Computed properties of PdCuZn2 (Fm-3m)

PdCuZn2 was modelled from PdCuAl2 (Fm-3m) by replacing Al by Zn.

Our DFT code relaxed the cell in r2SCAN, with our DFT code's soft PAW datasets, plane waves to 500 eV, Gaussian smearing of 0.1 eV. A copy was also relaxed with PBEsol (our DFT code).

Computing times, on virtual CPUs of a shared AMD EPYC server
Method | k-points | One run
r2SCAN (our DFT code) | 11×11×11 | 20 s on 1 CPU
PBEsol (our DFT code) | 11×11×11 | 14 s on 1 CPU
rSCAN (GPAW) | 11×11×11 | not given
HSE06 (our DFT code) | 9×9×9 | 21 s on 4 CPUs
HISS (our DFT code) | 9×9×9 | 24 s on 4 CPUs
One run is the wall time to compute the 4-atom cell from scratch, at fixed geometry with those k-points, plus any analysis of its bands, orbitals and charges, which differs between methods.

A machine-learned potential finds that this structure, once disturbed, distorts and gains at least 16 meV per atom. The plasma energy is the unscreened one, from the bands' slopes on the Fermi surface, which was sampled on a fine grid of its own, and not on the k-mesh. It is not the plasmon's energy, which is shifted by transitions between bands. Among metals that have been measured, Drude fits to optical data mostly come within 10% of such values for simple and noble metals. They are up to about 40% lower for transition metals and their compounds, and lower still for strongly correlated ones. The product ρλ of resistivity and mean free path follows from the Fermi surface alone, which was sampled on a fine grid of its own, and not on the k-mesh. It assumes one mean free path λ for all electrons, and gives neither ρ nor λ by itself. The smaller it is, the less resistivity a thin film's or wire's surfaces add. As a guide to real films it is rough: among metals that have been measured, fits to resistivity against thickness match it for some, and are larger for most, at times tenfold.

The crystal is cubic (Fm-3m). Its primitive cell in extended XYZ format, in Å:
4
Lattice="0 2.9854 2.9854 2.9854 0 2.9854 2.9854 2.9854 0" pbc="T T T"
Zn 1.493 1.493 1.493
Zn 4.478 4.478 4.478
Cu 2.985 2.985 2.985
Pd 0 0 0

Method | Formation energy (eV/atom) | Volume per atom (Å³) | Drude plasma energy (mean over directions), in eV | Resistivity times mean free path, ρλ (mean over directions), in 10⁻¹⁶ Ω m²
r2SCAN | −0.327 | 13.30 | 9.16 | 7.12
PBEsol | −0.315 | 13.12 | 8.95 | 7.09

It has no band gap in r2SCAN. It has none in HSE06 or HISS either. GAM in the program VASP disagrees on the volume per atom, giving 14.42 Å³.

At 0 K, GAM in the program VASP finds no imaginary vibration at the zone centre, though the machine-learned potential SevenNet-0 finds almost no stiffness against one strain.